Computed properties of CdZn3SeSTe2 (P3m1)

This crystal was built from CdZn3Se2Te2 (P3m1; itself made from ZnTe by substitution) by making a 1 + 1 superlattice of Se and S (0001) planes (on the ordered crystal's own axes).

Structure relaxed by LDA in the program Quantum ESPRESSO. Also run on that structure: the hybrid B3LYP (PySCF). Relaxed separately: the machine-learned potential PET-OMat-S+D3(BJ) and r2SCAN (GPAW).

Computing times, on virtual CPUs of a shared server
Method | k-points | One run
LDA (Quantum ESPRESSO) | 7×7×2 | 2.1 min on 4 CPUs
r2SCAN (GPAW) | 7×7×2 | not given
B3LYP (PySCF) | 4×4×1 | not given
PET-OMat-S+D3(BJ) | n/a | under 1 s on 1 CPU
One run is the wall time to compute the 8-atom cell from scratch, at fixed geometry with those k-points, plus any analysis of its bands, orbitals and charges, which differs between methods.

Spin-orbit coupling is left out of the properties listed below, though the crystal holds Te. The formation energy's elemental references include the S8 molecule.

The crystal is trigonal (P3m1). Its primitive cell in extended XYZ format, in Å:
8
Lattice="4.0903 0 0 -2.0451 3.5423 0 0 0 13.6828" pbc="T T T"
Zn 2.045 1.181 13.473
Zn 2.045 1.181 6.767
Zn 0 0 10.35
S 0 0 6.177
Se 0 0 12.76
Cd 0 0 3.706
Te 2.045 1.181 2.387
Te 2.045 1.181 9.373

Cd has 1 S at 2.47 and 3 Te at 2.70 Å.

At 0 K, LDA in the program VASP finds no imaginary vibration at the zone centre, though PET-OMat-S+D3(BJ) finds a vibration that is very soft or unstable.

Property | LDA | B3LYP | PET-OMat-S+D3(BJ) | r2SCAN
Band gap (eV) | 0.00 | 1.01 | n/a | 0.29
Formation energy (eV/atom) | −0.457 | n/a | −0.466 | −0.633
Volume per atom (Å³) | 24.78 | n/a | 26.02 | 26.09
Bulk modulus (GPa) | n/a | n/a | 51 | n/a

It has no band gap in LDA. The force field Stillinger-Weber disagrees on the bulk modulus, giving 74 GPa.